Computed properties of NiPtAg4Cu10 (Pm)

NiPtAg4Cu10 was built from NiAg2Cu5 (R3m; itself made from Cu by substitution) by replacing 50% of the Ni by Pt in an ordered pattern.

Method
Our DFT code relaxed the cell in r2SCAN, with our DFT code's soft PAW datasets, plane waves to 500 eV, Gaussian smearing of 0.1 eV. That geometry also served for the hybrid HSE06 (our DFT code). A copy was also relaxed with the machine-learned potential SevenNet-l3i5.

Computing times, on virtual CPUs of a shared AMD EPYC server
Method | k-points | One run
r2SCAN (our DFT code) | 12×7×2 | 2.7 min on 2 CPUs
r2SCAN (VASP) | 12×7×2 | not given
OFR2 (VASP) | 12×7×2 | not given
r2SCAN (our DFT code, second run) | 12×7×2 | 2.2 min on 2 CPUs
HSE06 (our DFT code) | 11×7×2 | 1.9 min on 12 CPUs
SevenNet-l3i5 | n/a | under 1 s on 1 CPU
One run is the wall time to compute the 16-atom cell from scratch, at fixed geometry with those k-points, plus any analysis of its bands, orbitals and charges, which differs between methods.

The properties listed below are for a state with no moment on Ni. HSE06 tends to make a metal's bands too wide and its moments too large, so a GGA is often nearer to measurement. The density of states is a broadened average over interpolated bands, and can be 20% or more from the value at the Fermi level itself.

Structure
The crystal is monoclinic, Pm (No. 6), with a = 4.592 Å, b = 2.693 Å, c = 17.148 Å, β = 94.5°. Its sites are Pt 1a (0.864, 0, 0.6079); Ni 1b (0.366, 1/2, 0.6079); Cu 1b (0.133, 1/2, 0.8771), 1a (0.627, 0, 0.8779), 1b (0.001, 1/2, 0.4871), 1a (0.485, 0, 0.4889), 1a (0.123, 0, 0.3720), 1b (0.621, 1/2, 0.3731), 1a (0.750, 0, 0.2569), 1b (0.251, 1/2, 0.2566), 1b (0.880, 1/2, 0.1415), 1a (0.379, 0, 0.1415); Ag 1a (0.005, 0, 0.0087), 1b (0.505, 1/2, 0.0099), 1a (0.255, 0, 0.7437), 1b (0.753, 1/2, 0.7493).

Properties
Property | Method and value
Formation energy (eV/atom) | r2SCAN gives 0.090, SevenNet-l3i5 gives 0.082
Volume per atom (Å³) | r2SCAN gives 13.21, SevenNet-l3i5 gives 13.74
Bulk modulus (GPa) | SevenNet-l3i5 gives 137
Density of states within 0.4 eV of E_F (states/eV per atom) | r2SCAN gives 0.37, HSE06 gives 0.26

It has no band gap in r2SCAN. It has none in HSE06 either.

Stability
At 0 K, SevenNet-l3i5 finds no imaginary vibration at the zone centre. In r2SCAN it is unstable against its elements.